Relaxed structures: Ga3B5N6Sb2

Hydrostatic pressure was applied to Ga3B5N6Sb2. The atoms and the lattice relaxed at each pressure.

Ga3B5N6Sb2 (Pm), unstable to distortion according to a learned potential, relaxed in PBEsol (VASP) (doubtful: the cells may differ in a second way, such as a distortion that only some of them made, so their differences needn't come from the stated change):
{"group": "Pm", "cell": {"a": 5.041, "b": 6.089, "c": 6.831, "beta": 90.56}, "sites": [["B", "1a", 0.0428, 0, 0.0612], ["B", "1a", 0.0508, 0, 0.4266], ["B", "1b", 0.3053, 0.5, 0.8653], ["B", "1b", 0.4377, 0.5, 0.236], ["B", "1b", 0.9336, 0.5, 0.0583], ["Ga", "1a", 0.5583, 0, 0.2434], ["Ga", "1a", 0.7015, 0, 0.7423], ["Ga", "1b", 0.9724, 0.5, 0.4389], ["N", "1a", 0.1901, 0, 0.2423], ["N", "1a", 0.7706, 0, 0.0242], ["N", "1a", 0.7767, 0, 0.4608], ["N", "1b", 0.2323, 0.5, 0.0627], ["N", "1b", 0.3347, 0.5, 0.4242], ["N", "1b", 0.743, 0.5, 0.2105], ["Sb", "1a", 0.2265, 0, 0.7438], ["Sb", "1b", 0.7236, 0.5, 0.7593]]}

Ga3B5N6Sb2 (Pm), unstable to distortion according to a learned potential, relaxed in r2SCAN (VASP) (doubtful: it relaxed to a cell whose proportions differ from the given one's by over 8%):
{"group": "Pm", "cell": {"a": 5.119, "b": 6.654, "c": 6.708, "beta": 90.41}, "sites": [["B", "1a", 0.9889, 0, 0.0635], ["B", "1a", 0.994, 0, 0.4373], ["B", "1b", 0.3999, 0.5, 0.8715], ["B", "1b", 0.4953, 0.5, 0.2334], ["B", "1b", 0.976, 0.5, 0.0455], ["Ga", "1a", 0.5019, 0, 0.2522], ["Ga", "1a", 0.6405, 0, 0.7504], ["Ga", "1b", 0.0241, 0.5, 0.4296], ["N", "1a", 0.1353, 0, 0.2493], ["N", "1a", 0.7184, 0, 0.0306], ["N", "1a", 0.7234, 0, 0.4712], ["N", "1b", 0.2734, 0.5, 0.0476], ["N", "1b", 0.3792, 0.5, 0.4173], ["N", "1b", 0.7936, 0.5, 0.2038], ["Sb", "1a", 0.1789, 0, 0.7486], ["Sb", "1b", 0.7771, 0.5, 0.7483]]}

Ga3B5N6Sb2 (Pm), at 2.5 GPa, relaxed in PBEsol (VASP):
{"group": "Pm", "cell": {"a": 4.99, "b": 5.5, "c": 7.017, "beta": 90.05}, "sites": [["B", "1a", 0.8823, 0, 0.4115], ["B", "1a", 0.8868, 0, 0.0612], ["B", "1b", 0.1273, 0.5, 0.0693], ["B", "1b", 0.6379, 0.5, 0.2408], ["B", "1b", 0.7584, 0.5, 0.871], ["Ga", "1a", 0.2356, 0, 0.7351], ["Ga", "1a", 0.3702, 0, 0.2335], ["Ga", "1b", 0.1046, 0.5, 0.4429], ["N", "1a", 0.1576, 0, 0.4493], ["N", "1a", 0.158, 0, 0.0207], ["N", "1a", 0.7371, 0, 0.2352], ["N", "1b", 0.3296, 0.5, 0.2162], ["N", "1b", 0.7397, 0.5, 0.4263], ["N", "1b", 0.8308, 0.5, 0.0694], ["Sb", "1a", 0.7271, 0, 0.7444], ["Sb", "1b", 0.3169, 0.5, 0.7733]]}

Ga3B5N6Sb2 (Pm), at 5 GPa, relaxed in PBEsol (VASP):
{"group": "Pm", "cell": {"a": 4.981, "b": 5.364, "c": 6.973, "beta": 90.28}, "sites": [["B", "1a", 0.1152, 0, 0.0604], ["B", "1a", 0.123, 0, 0.4129], ["B", "1b", 0.2359, 0.5, 0.8699], ["B", "1b", 0.3606, 0.5, 0.2423], ["B", "1b", 0.8707, 0.5, 0.0695], ["Ga", "1a", 0.6318, 0, 0.2311], ["Ga", "1a", 0.7643, 0, 0.7312], ["Ga", "1b", 0.8958, 0.5, 0.4452], ["N", "1a", 0.2653, 0, 0.2351], ["N", "1a", 0.8435, 0, 0.018], ["N", "1a", 0.8458, 0, 0.4479], ["N", "1b", 0.167, 0.5, 0.0707], ["N", "1b", 0.2615, 0.5, 0.4297], ["N", "1b", 0.6687, 0.5, 0.2178], ["Sb", "1a", 0.2732, 0, 0.7448], ["Sb", "1b", 0.6777, 0.5, 0.7736]]}

Ga3B5N6Sb2 (Pm), at 7.5 GPa, relaxed in PBEsol (VASP):
{"group": "Pm", "cell": {"a": 4.971, "b": 5.259, "c": 6.934, "beta": 90.61}, "sites": [["B", "1a", 0.1166, 0, 0.06], ["B", "1a", 0.1275, 0, 0.4146], ["B", "1b", 0.2307, 0.5, 0.8687], ["B", "1b", 0.3598, 0.5, 0.2435], ["B", "1b", 0.869, 0.5, 0.0694], ["Ga", "1a", 0.6333, 0, 0.2291], ["Ga", "1a", 0.764, 0, 0.7279], ["Ga", "1b", 0.8968, 0.5, 0.4471], ["N", "1a", 0.2673, 0, 0.2353], ["N", "1a", 0.8446, 0, 0.0157], ["N", "1a", 0.8487, 0, 0.4467], ["N", "1b", 0.1653, 0.5, 0.0716], ["N", "1b", 0.2631, 0.5, 0.4326], ["N", "1b", 0.6676, 0.5, 0.2188], ["Sb", "1a", 0.2733, 0, 0.7456], ["Sb", "1b", 0.6726, 0.5, 0.7733]]}

Ga3B5N6Sb2 (Pm), at 7.5 GPa, relaxed in r2SCAN (VASP):
{"group": "Pm", "cell": {"a": 4.968, "b": 5.395, "c": 6.977, "beta": 90.11}, "sites": [["B", "1a", 0.8814, 0, 0.4109], ["B", "1a", 0.8859, 0, 0.061], ["B", "1b", 0.1291, 0.5, 0.069], ["B", "1b", 0.641, 0.5, 0.2417], ["B", "1b", 0.7551, 0.5, 0.8711], ["Ga", "1a", 0.2341, 0, 0.7348], ["Ga", "1a", 0.3692, 0, 0.2332], ["Ga", "1b", 0.1082, 0.5, 0.4437], ["N", "1a", 0.1562, 0, 0.4493], ["N", "1a", 0.1564, 0, 0.02], ["N", "1a", 0.7364, 0, 0.2347], ["N", "1b", 0.3314, 0.5, 0.2167], ["N", "1b", 0.7421, 0.5, 0.4271], ["N", "1b", 0.8325, 0.5, 0.0691], ["Sb", "1a", 0.7253, 0, 0.7441], ["Sb", "1b", 0.3157, 0.5, 0.7737]]}
